Relaxed structures: YCuSi

One point defect at a time was put into YCuSi: Cu vacancy; Y vacancy (next to 4 Cu and 8 Si); B interstitial. The perfect cell has 24 atoms. Its lattice was held, and the atoms relaxed.

YCuSi (Pmmm), relaxed in PBEsol:
{"group": "Pmmm", "cell": {"a": 3.781, "b": 4.057, "c": 7.048}, "sites": [["Cu", "2s", 0.5, 0, 0.3285], ["Si", "2t", 0.5, 0.5, 0.1683], ["Y", "1a", 0, 0, 0], ["Y", "1g", 0, 0.5, 0.5]]}

A neutral Cu vacancy in YCuSi (Pmmm), 24-atom cell, relaxed in PBEsol:
{"group": "Fmm2", "cell": {"a": 8.115, "b": 15.124, "c": 14.097}, "sites": [["Cu", "4a", 0, 0, 0.0395], ["Cu", "4a", 0, 0, 0.2111], ["Cu", "4a", 0, 0, 0.5398], ["Cu", "8c", 0, 0.2478, 0.2103], ["Cu", "8c", 0, 0.2498, 0.0394], ["Si", "8b", 0.25, 0.25, 0.2906], ["Si", "8b", 0.25, 0.25, 0.4588], ["Si", "8d", 0.2498, 0, 0.7915], ["Si", "8d", 0.2499, 0, 0.4601], ["Y", "8c", 0, 0.1236, 0.8716], ["Y", "8c", 0, 0.1254, 0.3766], ["Y", "16e", 0.2492, 0.1256, 0.1253]]}

A neutral Y vacancy (next to 4 Cu and 8 Si) in YCuSi (Pmmm), 24-atom cell, relaxed in PBEsol:
{"group": "Fmmm", "cell": {"a": 8.115, "b": 14.097, "c": 15.124}, "sites": [["Cu", "16m", 0, 0.1633, 0.3754], ["Cu", "16m", 0, 0.1642, 0.1234], ["Si", "32p", 0.249, 0.0833, 0.124], ["Y", "4b", 0, 0, 0.5], ["Y", "8e", 0.25, 0.25, 0], ["Y", "8f", 0.25, 0.25, 0.25], ["Y", "8i", 0, 0, 0.2472]]}

A neutral B interstitial in YCuSi (Pmmm), 24-atom cell, relaxed in PBEsol:
{"group": "Fmm2", "cell": {"a": 8.115, "b": 15.124, "c": 14.097}, "sites": [["B", "4a", 0, 0, 0.5164], ["Cu", "8c", 0, 0.1005, 0.4159], ["Cu", "8c", 0, 0.1175, 0.5873], ["Cu", "8c", 0, 0.1303, 0.9129], ["Cu", "8c", 0, 0.1361, 0.0868], ["Si", "16e", 0.2491, 0.1278, 0.1668], ["Si", "16e", 0.2497, 0.1249, 0.3346], ["Y", "4a", 0, 0, 0.2447], ["Y", "4a", 0, 0, 0.7464], ["Y", "8b", 0.25, 0.25, 0.4989], ["Y", "8c", 0, 0.2494, 0.2535], ["Y", "8d", 0.2102, 0, 0.0016]]}
